Crystal record: ScAg2Ga (P4/mmm)

This crystal was built from ScPd2Ga (P4/mmm) by replacing Pd by Ag.

The geometry is from r2SCAN (our DFT code, 500 eV cutoff) under symmetry constraints. Values from the hybrid HSE06 (our DFT code) follow a separate relaxation.

Computing times, on virtual CPUs of a shared AMD EPYC server
Method | k-points | One run
r2SCAN (our DFT code) | 11×11×6 | 32 s on 1 CPU
SCAN (VASP) | 11×11×6 | not given
TM (VASP) | 11×11×6 | not given
HSE06 (our DFT code) | 9×9×5 | 24 s on 4 CPUs
HSE12 (our DFT code) | 9×9×5 | 28 s on 4 CPUs
One run is the wall time to compute the 4-atom cell from scratch, at fixed geometry with those k-points, plus any analysis of its bands, orbitals and charges, which differs between methods.

The plasma energy is the unscreened one, from the bands' slopes on the Fermi surface, which was sampled on a fine grid of its own, and not on the k-mesh. It is not the plasmon's energy, which is shifted by transitions between bands. Among metals that have been measured, Drude fits to optical data mostly come within 10% of such values for simple and noble metals. They are up to about 40% lower for transition metals and their compounds, and lower still for strongly correlated ones. The mean over directions is a root mean square, and can be far from the value in any one direction: here the values in the basal plane and along c differ by a factor of up to 1.6. The product ρλ of resistivity and mean free path follows from the Fermi surface alone, which was sampled on a fine grid of its own, and not on the k-mesh. It assumes one mean free path λ for all electrons, and gives neither ρ nor λ by itself. The smaller it is, the less resistivity a thin film's or wire's surfaces add. As a guide to real films it is rough: among metals that have been measured, fits to resistivity against thickness match it for some, and are larger for most, at times tenfold. The mean over directions is a harmonic one, and can be far from the value in any one direction: here the values in the basal plane and along c differ by a factor of up to 2.0. HSE06 tends to make a metal's bands too wide and its moments too large, so a GGA is often nearer to measurement.

Formation energy (eV/atom): r2SCAN gives −0.178, HSE06 gives −0.194
Volume per atom (Å³): r2SCAN gives 18.50, HSE06 gives 18.88
Drude plasma energy (mean over directions), in eV: r2SCAN gives 4.89
Resistivity times mean free path, ρλ (mean over directions), in 10⁻¹⁶ Ω m²: r2SCAN gives 14.7

It has no band gap in r2SCAN, and the states at the Fermi level are mainly Sc d and Ga p. It has none in HSE06 or HSE12 either.

At 0 K, PBEsol in our DFT code finds an imaginary vibration in a supercell of 128 atoms, which may only come from too few k-points, though HSE06 finds no imaginary vibration at the zone centre.

The crystal is tetragonal, P4/mmm (No. 123), with a = 3.521 Å, c = 5.966 Å. Its sites are Sc 1a (0, 0, 0); Ga 1b (0, 0, 1/2); Ag 2h (1/2, 1/2, 0.250).